Tetragonal Cu4CrFeSn2S8 from first principles

Cu4CrFeSn2S8 was modelled from Cu2FeSnS4 (P-42m) by replacing 50% of the Fe by Cr in an ordered pattern.

Method
r2SCAN: meta-GGA DFT (VASP), gave the structure
PBEsol: plane-wave DFT (GPAW), relaxed for itself
MACE-MPA-0: machine-learned potential, relaxed for itself

Computing times, on virtual CPUs of a shared Intel Xeon server
Method | k-points | One run
r2SCAN (VASP) | 6×6×6 | not given
r2SCAN (GPAW) | 6×6×6 | 35 min on 8 CPUs
PBEsol (GPAW) | 6×6×6 | 8.3 min on 8 CPUs
HSE06 (VASP) | 4×4×4 | not given
MACE-MPA-0 | n/a | under 1 s on 1 CPU
PBEsol+DMFT (w2dynamics) | 6×6×6 | not given
One run is the wall time to compute the 16-atom cell from scratch, at fixed geometry with those k-points, plus any analysis of its bands, orbitals and charges, which differs between methods. DMFT's k-points and times are for primitive cells, which can have fewer atoms, and one run covers its bands and all the iterations of its loop.

r2SCAN tends to overstate a metal's moments. The formation energy's elemental references include the S8 molecule. Bulk Cu4CrFeSn2S8 was computed with parallel spins. At its relaxed geometry under PBEsol, one antiparallel start ends within 15 meV per magnetic atom, so the true order is left open. That test may not hold for r2SCAN, which finds much larger moments.

Properties
Method | Formation energy (eV/atom) | Spin moment per atom (μB) | Volume per atom (Å³) | Bulk modulus (GPa)
r2SCAN | −0.488 | 0.50 | 19.93 | n/a
PBEsol | n/a | 0.46 | 19.39 | n/a
MACE-MPA-0 | −0.330 | n/a | 20.44 | 62

It has no band gap in r2SCAN. Dynamical mean-field theory (PBEsol+DMFT in w2dynamics; U = 4.5 eV and J = 0.7 eV on Cr d; U = 6.6 eV and J = 0.82 eV on Fe d; a static U of 3 eV on S p) describes the paramagnet at 600 K. Such results depend on U and J, and some true Mott insulators stay metals. The paramagnet is a metal whose carriers scatter off the localised d electrons of Fe, so no mass enhancement is given. It has unscreened d moments of up to 4.2 μB.

Stability
At 0 K, MACE-MPA-0 finds no imaginary vibration at the zone centre.

Structure
The crystal is tetragonal (I-4m2). Its primitive cell in fractional coordinates:
a, b, c = 7.622, 7.622, 7.622 Å; α, β, γ = 92.21°, 61.27°, 61.27°
S 0.7455 0.8712 0.6167
S 0.739 0.3782 0.1172
S 0.2545 0.3833 0.1288
S 0.261 0.8828 0.6218
S 0.2545 0.3622 0.6167
S 0.261 0.8562 0.1172
S 0.7455 0.3833 0.6378
S 0.739 0.8828 0.1438
Cr 0.5 0.25 0.75
Fe 0.5 0.75 0.25
Cu 0 0.2513 0.7487
Cu 0 0.7487 0.2513
Cu 0.5026 0.7487 0.7487
Cu 0.4974 0.2513 0.2513
Sn 0 0.2484 0.2484
Sn 0 0.7516 0.7516